Relaxed structures: SiGe

In SiGe, one Ge atom in 18 (next to 3 Ge and 1 Si) was replaced by P, As or Sb. All runs used one cell of 36 atoms, in which the atoms and the lattice relaxed.

P substituting for Ge (next to 3 Ge and 1 Si) in SiGe (Cm), 1 in 18, relaxed in PBE (GPAW):
36
Lattice="-5.9259 2.7935 5.9312 5.9259 -2.7935 5.9312 0.0092 11.2151 0" pbc="T T T"
Si 1.922 0.033 1.977
Si 0.075 4.212 1.977
Ge -1.951 5.547 1.977
Si 0.033 9.842 1.977
Si 1.945 1.364 3.946
Ge 3.932 2.783 3.937
Si 2.006 6.942 3.95
Ge 0.069 8.421 3.934
Ge -2.017 1.425 3.954
Ge 0.02 2.84 3.967
Ge -1.996 7.052 3.952
Ge 3.958 8.373 3.958
Ge 3.909 -1.369 5.931
Si 1.937 0.03 5.934
Si -3.98 4.158 5.939
Ge 3.93 4.258 5.934
Ge -5.906 5.634 5.919
Ge -1.994 5.577 5.948
Si 1.942 5.638 5.934
Si -3.92 9.736 5.935
Si 0.044 9.829 5.912
Ge -1.967 11.167 5.927
Si 0.043 4.242 5.954
Ge -5.857 11.215 5.951
Ge -2.011 1.427 7.908
Si 1.984 1.353 7.908
Ge 0.049 2.818 7.908
P -2 7.029 7.908
Si 1.96 6.952 7.908
Si -3.923 8.383 7.908
Ge 0.028 8.433 7.908
Ge 3.93 8.377 7.908
Si 1.937 0.03 9.883
Si 0.043 4.242 9.862
Si 1.942 5.638 9.883
Si 0.044 9.829 9.905

As substituting for Ge (next to 3 Ge and 1 Si) in SiGe (Cm), 1 in 18, relaxed in PBE (GPAW):
36
Lattice="-5.9406 2.8032 5.9449 5.9406 -2.8032 5.9449 0.0071 11.2492 0" pbc="T T T"
Si 1.936 0.026 1.982
Si 0.05 4.229 1.982
Ge -1.975 5.567 1.982
Si 1.932 5.659 1.982
Si 0.042 9.87 1.982
Ge -2.019 1.429 3.963
Si 1.952 1.353 3.958
Ge 3.946 2.744 4.007
Ge 0.03 2.84 3.968
Si 1.994 6.98 3.967
Ge -2.006 7.074 3.952
Ge 3.962 8.4 3.965
Ge 0.059 8.457 3.952
Ge 3.921 -1.374 5.945
Si 1.943 0.029 5.948
Ge -1.994 5.547 5.901
Ge -5.91 5.643 5.94
Si 1.942 5.655 5.945
Si -3.947 9.784 5.941
Si 0.044 9.872 5.926
Ge -1.978 11.203 5.943
Si -3.988 4.156 5.951
Si 0.051 4.24 5.957
Ge 3.935 4.27 5.956
Ge -5.882 11.26 5.956
Ge -2.015 1.431 7.927
Si 1.978 1.357 7.927
Ge 0.044 2.828 7.927
Si 1.986 6.973 7.927
As -1.999 7.05 7.927
Ge 3.955 8.4 7.927
Ge 0.095 8.498 7.927
Si 1.943 0.029 9.905
Si 0.051 4.24 9.896
Si 1.942 5.655 9.908
Si 0.044 9.872 9.927

Sb substituting for Ge (next to 3 Ge and 1 Si) in SiGe (Cm), 1 in 18, relaxed in PBE (GPAW):
36
Lattice="-5.9652 2.8145 5.9711 5.9652 -2.8145 5.9711 0.0024 11.2846 0" pbc="T T T"
Si 1.957 0.015 1.99
Si 0.01 4.245 1.99
Si 1.827 5.757 1.99
Si 0.051 9.9 1.99
Ge -1.974 11.238 1.99
Si 1.959 1.333 3.979
Ge -2.024 1.433 3.98
Ge 0.045 2.835 3.976
Si 1.977 7.029 4
Ge -2.021 7.097 3.954
Ge 3.969 8.43 3.978
Ge 0.042 8.5 3.982
Ge 3.973 2.679 4.115
Ge -1.992 5.493 5.837
Si 0.042 9.925 5.949
Ge 3.941 -1.381 5.972
Si 1.952 0.029 5.975
Si -4.006 4.148 5.973
Si 0.07 4.227 5.967
Ge 3.944 4.283 5.998
Ge -5.921 5.65 5.976
Si 1.945 5.673 5.967
Si -3.988 9.843 5.952
Ge -1.996 11.244 5.974
Ge -5.923 11.315 5.97
Ge -2.022 1.434 7.962
Si 1.971 1.359 7.962
Ge 0.037 2.835 7.962
Ge 3.952 2.774 7.962
Si 2.024 6.99 7.962
Sb -2.009 7.075 7.962
Ge 0.188 8.583 7.962
Si 1.952 0.029 9.948
Si 0.07 4.227 9.956
Si 1.945 5.673 9.956
Si 0.042 9.925 9.974
